Crystal record: Cd3SnTe4 (Pm-3m)

This crystal was modelled from GeTe (R3m) by replacing 25% of the Ge by Sn in an ordered pattern, then replacing Ge by Cd.

How was it computed?
VASP relaxed the cell in PBEsol, with PBE PAW potentials (Cd, Sn_d, Te), a 500 eV cutoff, Gaussian smearing of 0.1 eV. A copy was also relaxed with the machine-learned potential PET-OMat-S.

Computing times, on virtual CPUs of a shared Intel Xeon server
Method | k-points | One run
PBEsol (VASP) | 6×6×6 | 85 s on 1 CPU
HSEsol (VASP) | 4×4×4 | 5 min on 12 CPUs
PET-OMat-S | n/a | under 1 s on 1 CPU
One run is the wall time to compute the 8-atom cell from scratch, at fixed geometry with those k-points, plus any analysis of its bands, orbitals and charges, which differs between methods.

The density of states is a broadened average over interpolated bands, and can be 20% or more from the value at the Fermi level itself.

Where are the atoms?
The crystal is cubic (Pm-3m). Its primitive cell in POSCAR format:
Cd3SnTe4
1.0
-4.2882 -2.4758 3.5013
-4.2882 2.4758 -3.5013
0 -4.9516 -3.5013
Sn Cd Te
1 3 4
Direct
0.9895 0.0105 0.0105
0.9895 0.5105 0.5105
0.4895 0.0105 0.5105
0.4895 0.5105 0.0105
0.4895 0.5105 0.5105
0.4895 0.0105 0.0105
0.9895 0.5105 0.0105
0.9895 0.0105 0.5105

What does the calculation predict?
Formation energy (eV/atom): PBEsol gives −0.279, PET-OMat-S gives −0.289
Volume per atom (Å³): PBEsol gives 27.88, PET-OMat-S gives 29.72
Bulk modulus (GPa): PET-OMat-S gives 41
Density of states at E_F (states/eV per atom): PBEsol gives 0.21
Highest phonon at Γ (cm⁻¹): PBEsol gives 123, PET-OMat-S gives 102

It has no band gap in PBEsol.

What is known of its stability?
At 0 K, PBEsol finds no imaginary vibration at the zone centre, though PET-OMat-S finds it unstable, with imaginary vibration in a supercell of 64 atoms (down to 29i cm⁻¹).